Relaxed structures: ScPt2Ge

In ScPt2Ge, every Ge atom was replaced by Ga, Sn or Pb. Each began in the structure of ScPt2Ge, and the atoms and the lattice relaxed within its symmetry.

ScPt2Ge (Cmcm), relaxed in HSE03:
{"group": "Cmcm", "cell": {"a": 3.608, "b": 10.332, "c": 7.117}, "sites": [["Ge", "4c", 0, 0.241, 0.25], ["Pt", "8f", 0, 0.3688, 0.5494], ["Sc", "4c", 0, 0.0377, 0.75]]}

ScPt2Ga (Cmcm), relaxed in HSE03:
{"group": "Cmcm", "cell": {"a": 3.427, "b": 10.706, "c": 7.233}, "sites": [["Ga", "4c", 0, 0.2449, 0.25], ["Pt", "8f", 0, 0.3727, 0.5472], ["Sc", "4c", 0, 0.0323, 0.75]]}

ScPt2Ga (Cmcm), relaxed in HSE06:
{"group": "Cmcm", "cell": {"a": 3.417, "b": 10.702, "c": 7.238}, "sites": [["Ga", "4c", 0, 0.2451, 0.25], ["Pt", "8f", 0, 0.3726, 0.5471], ["Sc", "4c", 0, 0.0321, 0.75]]}

ScPt2Sn (Cmcm), relaxed in PBEsol:
{"group": "Cmcm", "cell": {"a": 3.39, "b": 12.091, "c": 7.105}, "sites": [["Pt", "8f", 0, 0.3877, 0.5497], ["Sc", "4c", 0, 0.0263, 0.75], ["Sn", "4c", 0, 0.2476, 0.25]]}

ScPt2Sn (Cmcm), relaxed in HSE03:
{"group": "Cmcm", "cell": {"a": 3.437, "b": 12.028, "c": 7.17}, "sites": [["Pt", "8f", 0, 0.386, 0.5503], ["Sc", "4c", 0, 0.0252, 0.75], ["Sn", "4c", 0, 0.2471, 0.25]]}

ScPt2Sn (Cmcm), relaxed in HSE06:
{"group": "Cmcm", "cell": {"a": 3.438, "b": 11.981, "c": 7.177}, "sites": [["Pt", "8f", 0, 0.3856, 0.5505], ["Sc", "4c", 0, 0.0251, 0.75], ["Sn", "4c", 0, 0.2472, 0.25]]}

ScPt2Pb (Cmcm), relaxed in PBEsol:
{"group": "Cmcm", "cell": {"a": 3.323, "b": 13.243, "c": 6.958}, "sites": [["Pb", "4c", 0, 0.2462, 0.25], ["Pt", "8f", 0, 0.3972, 0.5423], ["Sc", "4c", 0, 0.0238, 0.75]]}

ScPt2Pb (Cmcm), relaxed in HSE03:
{"group": "Cmcm", "cell": {"a": 3.378, "b": 13.165, "c": 7.024}, "sites": [["Pb", "4c", 0, 0.2453, 0.25], ["Pt", "8f", 0, 0.3963, 0.5429], ["Sc", "4c", 0, 0.0227, 0.75]]}

ScPt2Pb (Cmcm), relaxed in HSE06:
{"group": "Cmcm", "cell": {"a": 3.374, "b": 13.129, "c": 7.026}, "sites": [["Pb", "4c", 0, 0.2453, 0.25], ["Pt", "8f", 0, 0.3961, 0.5432], ["Sc", "4c", 0, 0.0227, 0.75]]}

ScPt2Sn (Cmcm), held on the lattice of ScPt2Ge, relaxed in r2SCAN:
{"group": "Cmcm", "cell": {"a": 3.639, "b": 10.297, "c": 7.104}, "sites": [["Pt", "8f", 0, 0.3784, 0.5528], ["Sc", "4c", 0, 0.0384, 0.75], ["Sn", "4c", 0, 0.2429, 0.25]]}

ScPt2Sn (Cmcm), held on the lattice of ScPt2Ge, relaxed in PBEsol:
{"group": "Cmcm", "cell": {"a": 3.629, "b": 10.158, "c": 7.088}, "sites": [["Pt", "8f", 0, 0.3781, 0.5535], ["Sc", "4c", 0, 0.0397, 0.75], ["Sn", "4c", 0, 0.2431, 0.25]]}

ScPt2Sn (Cmcm), held on the lattice of ScPt2Ge, relaxed in HSE03:
{"group": "Cmcm", "cell": {"a": 3.609, "b": 10.332, "c": 7.117}, "sites": [["Pt", "8f", 0, 0.378, 0.5523], ["Sc", "4c", 0, 0.0371, 0.75], ["Sn", "4c", 0, 0.2436, 0.25]]}

ScPt2Sn (Cmcm), held on the lattice of ScPt2Ge, relaxed in HSE06:
{"group": "Cmcm", "cell": {"a": 3.605, "b": 10.32, "c": 7.115}, "sites": [["Pt", "8f", 0, 0.3778, 0.5522], ["Sc", "4c", 0, 0.037, 0.75], ["Sn", "4c", 0, 0.2435, 0.25]]}
